InSiTe3 (C2/m)

The starting structure is a calculated one from the Alexandria database (agm005871377).

Method
The geometry is from HSE06+D3 (VASP, 450 eV cutoff) under symmetry constraints. Single-point runs followed with r2SCAN+D3(BJ)+SOC (our DFT code). Values from r2SCAN+D3(BJ) (our DFT code) follow a separate relaxation.

Computing times, on virtual CPUs of a shared AMD EPYC server
Method | k-points | One run
HSE06+D3 (VASP) | 2×2×2 | not given
r2SCAN+D3(BJ) (our DFT code) | 4×4×4 | 80 s on 1 CPU
r2SCAN+D3(BJ)+SOC (our DFT code) | 4×4×4 | 72 s on 4 CPUs
TM (VASP) | 4×4×4 | not given
HISS (our DFT code) | 3×3×2 | 85 s on 1 CPU
One run is the wall time to compute the 10-atom cell from scratch, at fixed geometry with those k-points, plus any analysis of its bands, orbitals and charges, which differs between methods. Semilocal runs correct the energies, forces and stresses of HSE06+D3 (VASP) for a coarse k-mesh, and a single run's time leaves them out.

HSE06+D3 (VASP): In tests on layered crystals, this functional mostly had a layer's own lattice within 1%, but put the layers 2 to 3% too far apart. The HSE06+D3 k-mesh is coarse, which can put its gap about 0.05 eV off.

Structure
data_InSiTe3
_symmetry_space_group_name_H-M 'C2/m'
_symmetry_Int_Tables_number 12
_cell_length_a 7.044
_cell_length_b 12.205
_cell_length_c 7.778
_cell_angle_alpha 90
_cell_angle_beta 107.42
_cell_angle_gamma 90
loop_
_atom_site_label
_atom_site_fract_x
_atom_site_fract_y
_atom_site_fract_z
Si1 0.5517 0 0.1554
In1 0 0.1671 0
Te1 0.2447 0 0.2539
Te2 0.254 0.3304 0.2542

In has 6 Te at 2.99 to 3.00 Å.

Stability
At 0 K, rVV10 in our DFT code finds no imaginary vibration at the zone centre.

Properties
Property | Method and value
Band gap (eV) | HSE06+D3 gives 1.17, r2SCAN+D3(BJ) gives 0.79, r2SCAN+D3(BJ)+SOC gives 0.72
Formation energy (eV/atom) | r2SCAN+D3(BJ) gives −0.297
Volume per atom (Å³) | HSE06+D3 gives 31.90, r2SCAN+D3(BJ) gives 31.62
Harmonic-mean electron mass (m_e) | r2SCAN+D3(BJ) gives 0.516, r2SCAN+D3(BJ)+SOC gives 0.577
Harmonic-mean hole mass (m_e) | r2SCAN+D3(BJ) gives 0.42, r2SCAN+D3(BJ)+SOC gives 0.31

In HSE06+D3 the gap is indirect. rVV10 in our DFT code disagrees on the band gap, giving 0.29 eV.